Relaxed structures: BaPbSn2O6

Biaxial strain was applied to BaPbSn2O6 in the (010) plane. Positive strain is tensile. The atoms and the rest of the lattice relaxed, so that the only stress is the imposed one.

BaPbSn2O6 (Pmm2), -1.5% biaxial strain in the (010) plane, relaxed in r2SCAN (VASP):
{"group": "Pmm2", "cell": {"a": 4.059, "b": 8.309, "c": 4.057}, "sites": [["Ba", "1a", 0, 0, 0.9609], ["O", "1c", 0.5, 0, 0.461], ["O", "1d", 0.5, 0.5, 0.5027], ["O", "2g", 0, 0.2556, 0.4827], ["O", "2h", 0.5, 0.2471, 0.9625], ["Pb", "1b", 0, 0.5, 0.8893], ["Sn", "2h", 0.5, 0.2515, 0.4576]]}

BaPbSn2O6 (Pmm2), -1.5% biaxial strain in the (010) plane, relaxed in PBEsol (VASP):
{"group": "Pmm2", "cell": {"a": 4.053, "b": 8.288, "c": 4.055}, "sites": [["Ba", "1c", 0.5, 0, 0.9587], ["O", "1a", 0, 0, 0.4598], ["O", "1b", 0, 0.5, 0.5072], ["O", "2g", 0, 0.2452, 0.9615], ["O", "2h", 0.5, 0.2557, 0.4865], ["Pb", "1d", 0.5, 0.5, 0.8861], ["Sn", "2g", 0, 0.2512, 0.4559]]}

BaPbSn2O6 (Pmm2), -3% biaxial strain in the (010) plane, relaxed in r2SCAN (VASP):
{"group": "Pmm2", "cell": {"a": 3.997, "b": 8.398, "c": 3.996}, "sites": [["Ba", "1a", 0, 0, 0.961], ["O", "1c", 0.5, 0, 0.4606], ["O", "1d", 0.5, 0.5, 0.4983], ["O", "2g", 0, 0.2556, 0.4812], ["O", "2h", 0.5, 0.2475, 0.9621], ["Pb", "1b", 0, 0.5, 0.8967], ["Sn", "2h", 0.5, 0.2517, 0.4582]]}

BaPbSn2O6 (Pmm2), -3% biaxial strain in the (010) plane, relaxed in PBEsol (VASP):
{"group": "Pmm2", "cell": {"a": 3.991, "b": 8.374, "c": 3.994}, "sites": [["Ba", "1c", 0.5, 0, 0.9591], ["O", "1a", 0, 0, 0.4592], ["O", "1b", 0, 0.5, 0.5017], ["O", "2g", 0, 0.2455, 0.9611], ["O", "2h", 0.5, 0.2556, 0.4856], ["Pb", "1d", 0.5, 0.5, 0.8932], ["Sn", "2g", 0, 0.2513, 0.4565]]}

BaPbSn2O6 (Pmm2), -4.5% biaxial strain in the (010) plane, relaxed in r2SCAN (VASP):
{"group": "Pmm2", "cell": {"a": 3.935, "b": 8.496, "c": 3.934}, "sites": [["Ba", "1a", 0, 0, 0.9609], ["O", "1c", 0.5, 0, 0.4603], ["O", "1d", 0.5, 0.5, 0.4937], ["O", "2g", 0, 0.2555, 0.4801], ["O", "2h", 0.5, 0.2478, 0.9617], ["Pb", "1b", 0, 0.5, 0.904], ["Sn", "2h", 0.5, 0.2518, 0.4585]]}

BaPbSn2O6 (Pmm2), -4.5% biaxial strain in the (010) plane, relaxed in PBEsol (VASP):
{"group": "Pmm2", "cell": {"a": 3.93, "b": 8.47, "c": 3.932}, "sites": [["Ba", "1c", 0.5, 0, 0.9591], ["O", "1a", 0, 0, 0.4588], ["O", "1b", 0, 0.5, 0.4965], ["O", "2g", 0, 0.2453, 0.9606], ["O", "2h", 0.5, 0.2561, 0.4852], ["Pb", "1d", 0.5, 0.5, 0.9], ["Sn", "2g", 0, 0.2514, 0.4568]]}

BaPbSn2O6 (Pmm2), -4.5% biaxial strain in the (010) plane, other dimensions held, relaxed in r2SCAN (VASP):
{"group": "Pmm2", "cell": {"a": 3.935, "b": 8.225, "c": 3.934}, "sites": [["Ba", "1c", 0.5, 0, 0.9615], ["O", "1a", 0, 0, 0.4606], ["O", "1b", 0, 0.5, 0.4885], ["O", "2g", 0, 0.2502, 0.9613], ["O", "2h", 0.5, 0.254, 0.4753], ["Pb", "1d", 0.5, 0.5, 0.9189], ["Sn", "2g", 0, 0.2519, 0.4585]]}

BaPbSn2O6 (Pmm2), -4.5% biaxial strain in the (010) plane, other dimensions held, relaxed in PBEsol (VASP):
{"group": "Pm", "cell": {"a": 3.93, "b": 8.21, "c": 3.932, "beta": 90.0}, "sites": [["Ba", "1a", 0, 0, 0.9603], ["O", "1a", 0.5, 0, 0.4594], ["O", "1b", 0.5001, 0.5, 0.4928], ["O", "2c", 0.5001, 0.2487, 0.9603], ["O", "2c", 0, 0.2539, 0.4792], ["Pb", "1b", 0.9998, 0.5, 0.9144], ["Sn", "2c", 0.5, 0.2517, 0.4569]]}
